Relaxed structures: InGa2AlAs4

A uniaxial stress strained InGa2AlAs4 along [100]. Positive strain is tensile. The atoms and the rest of the lattice relaxed, so that the only stress is the imposed one.

InGa2AlAs4 (P-4m2), relaxed in PBEsol (our DFT code):
{"group": "P-4m2", "cell": {"a": 4.078, "c": 11.55}, "sites": [["Al", "1c", 0.5, 0.5, 0.5], ["As", "2g", 0, 0.5, 0.1397], ["As", "2g", 0, 0.5, 0.6202], ["Ga", "2e", 0, 0, 0.2589], ["In", "1b", 0.5, 0.5, 0]]}

InGa2AlAs4 (P-4m2), relaxed in PW91 (VASP):
{"group": "P-4m2", "cell": {"a": 4.135, "c": 11.717}, "sites": [["Al", "1c", 0.5, 0.5, 0.5], ["As", "2g", 0, 0.5, 0.1398], ["As", "2g", 0, 0.5, 0.6192], ["Ga", "2e", 0, 0, 0.2594], ["In", "1b", 0.5, 0.5, 0]]}

InGa2AlAs4 (P-4m2), relaxed in PBE+D3(BJ) (CP2K):
{"group": "P-4m2", "cell": {"a": 4.1, "c": 11.63}, "sites": [["Al", "1c", 0.5, 0.5, 0.5], ["As", "2g", 0, 0.5, 0.1399], ["As", "2g", 0, 0.5, 0.6191], ["Ga", "2e", 0, 0, 0.259], ["In", "1b", 0.5, 0.5, 0]]}

InGa2AlAs4 (P-4m2), -1.2% uniaxial strain along [100], relaxed in PBEsol (our DFT code):
{"group": "Pmm2", "cell": {"a": 4.029, "b": 4.079, "c": 11.616}, "sites": [["Al", "1d", 0.5, 0.5, 0.4996], ["As", "1b", 0, 0.5, 0.1402], ["As", "1b", 0, 0.5, 0.6208], ["As", "1c", 0.5, 0, 0.3801], ["As", "1c", 0.5, 0, 0.8607], ["Ga", "1a", 0, 0, 0.2585], ["Ga", "1a", 0, 0, 0.7407], ["In", "1d", 0.5, 0.5, 0.9994]]}

InGa2AlAs4 (P-4m2), -1.2% uniaxial strain along [100], relaxed in PW91 (VASP):
{"group": "Pmm2", "cell": {"a": 4.085, "b": 4.136, "c": 11.78}, "sites": [["Al", "1d", 0.5, 0.5, 0.4996], ["As", "1b", 0, 0.5, 0.1403], ["As", "1b", 0, 0.5, 0.6197], ["As", "1c", 0.5, 0, 0.3811], ["As", "1c", 0.5, 0, 0.8606], ["Ga", "1a", 0, 0, 0.259], ["Ga", "1a", 0, 0, 0.7402], ["In", "1d", 0.5, 0.5, 0.9995]]}

InGa2AlAs4 (P-4m2), -2.4% uniaxial strain along [100], relaxed in PBEsol (our DFT code):
{"group": "Pmm2", "cell": {"a": 3.98, "b": 4.08, "c": 11.679}, "sites": [["Al", "1d", 0.5, 0.5, 0.4991], ["As", "1b", 0, 0.5, 0.1406], ["As", "1b", 0, 0.5, 0.6213], ["As", "1c", 0.5, 0, 0.3805], ["As", "1c", 0.5, 0, 0.8612], ["Ga", "1a", 0, 0, 0.258], ["Ga", "1a", 0, 0, 0.7403], ["In", "1d", 0.5, 0.5, 0.9989]]}

InGa2AlAs4 (P-4m2), -2.4% uniaxial strain along [100], relaxed in PW91 (VASP):
{"group": "Pmm2", "cell": {"a": 4.036, "b": 4.137, "c": 11.843}, "sites": [["Al", "1d", 0.5, 0.5, 0.4992], ["As", "1b", 0, 0.5, 0.1407], ["As", "1b", 0, 0.5, 0.6202], ["As", "1c", 0.5, 0, 0.3815], ["As", "1c", 0.5, 0, 0.861], ["Ga", "1a", 0, 0, 0.2586], ["Ga", "1a", 0, 0, 0.7399], ["In", "1d", 0.5, 0.5, 0.9989]]}

InGa2AlAs4 (P-4m2), -3.6% uniaxial strain along [100], relaxed in PBEsol (our DFT code):
{"group": "Pmm2", "cell": {"a": 3.931, "b": 4.082, "c": 11.744}, "sites": [["Al", "1d", 0.5, 0.5, 0.4987], ["As", "1b", 0, 0.5, 0.1411], ["As", "1b", 0, 0.5, 0.6219], ["As", "1c", 0.5, 0, 0.3809], ["As", "1c", 0.5, 0, 0.8617], ["Ga", "1a", 0, 0, 0.2575], ["Ga", "1a", 0, 0, 0.7399], ["In", "1d", 0.5, 0.5, 0.9983]]}

InGa2AlAs4 (P-4m2), -3.6% uniaxial strain along [100], relaxed in PW91 (VASP):
{"group": "Pmm2", "cell": {"a": 3.986, "b": 4.14, "c": 11.906}, "sites": [["Al", "1d", 0.5, 0.5, 0.4987], ["As", "1b", 0, 0.5, 0.1412], ["As", "1b", 0, 0.5, 0.6208], ["As", "1c", 0.5, 0, 0.3819], ["As", "1c", 0.5, 0, 0.8615], ["Ga", "1a", 0, 0, 0.2581], ["Ga", "1a", 0, 0, 0.7395], ["In", "1d", 0.5, 0.5, 0.9984]]}

InGa2AlAs4 (P-4m2), -3.6% uniaxial strain along [100], relaxed in r2SCAN (VASP):
{"group": "Pmm2", "cell": {"a": 3.937, "b": 4.087, "c": 11.77}, "sites": [["Al", "1d", 0.5, 0.5, 0.4987], ["As", "1b", 0, 0.5, 0.1414], ["As", "1b", 0, 0.5, 0.6213], ["As", "1c", 0.5, 0, 0.3814], ["As", "1c", 0.5, 0, 0.8613], ["Ga", "1a", 0, 0, 0.2579], ["Ga", "1a", 0, 0, 0.7397], ["In", "1d", 0.5, 0.5, 0.9984]]}

InGa2AlAs4 (P-4m2), -3.6% uniaxial strain along [100], relaxed in PBE+D3(BJ) (CP2K):
{"group": "Pmm2", "cell": {"a": 3.952, "b": 4.104, "c": 11.818}, "sites": [["Al", "1d", 0.5, 0.5, 0.4988], ["As", "1b", 0, 0.5, 0.1417], ["As", "1b", 0, 0.5, 0.6205], ["As", "1c", 0.5, 0, 0.3824], ["As", "1c", 0.5, 0, 0.8612], ["Ga", "1a", 0, 0, 0.2582], ["Ga", "1a", 0, 0, 0.7386], ["In", "1d", 0.5, 0.5, 0.9984]]}

InGa2AlAs4 (P-4m2), -3.6% uniaxial strain along [100], other dimensions held, relaxed in PBEsol (our DFT code):
{"group": "Pmm2", "cell": {"a": 3.931, "b": 4.078, "c": 11.55}, "sites": [["Al", "1d", 0.5, 0.5, 0.4986], ["As", "1b", 0, 0.5, 0.1414], ["As", "1b", 0, 0.5, 0.6218], ["As", "1c", 0.5, 0, 0.3811], ["As", "1c", 0.5, 0, 0.8615], ["Ga", "1a", 0, 0, 0.2576], ["Ga", "1a", 0, 0, 0.7397], ["In", "1d", 0.5, 0.5, 0.9983]]}

InGa2AlAs4 (P-4m2), -3.6% uniaxial strain along [100], other dimensions held, relaxed in PW91 (VASP):
{"group": "Pmm2", "cell": {"a": 3.986, "b": 4.135, "c": 11.717}, "sites": [["Al", "1d", 0.5, 0.5, 0.4987], ["As", "1b", 0, 0.5, 0.1414], ["As", "1b", 0, 0.5, 0.6207], ["As", "1c", 0.5, 0, 0.382], ["As", "1c", 0.5, 0, 0.8613], ["Ga", "1a", 0, 0, 0.2582], ["Ga", "1a", 0, 0, 0.7393], ["In", "1d", 0.5, 0.5, 0.9983]]}
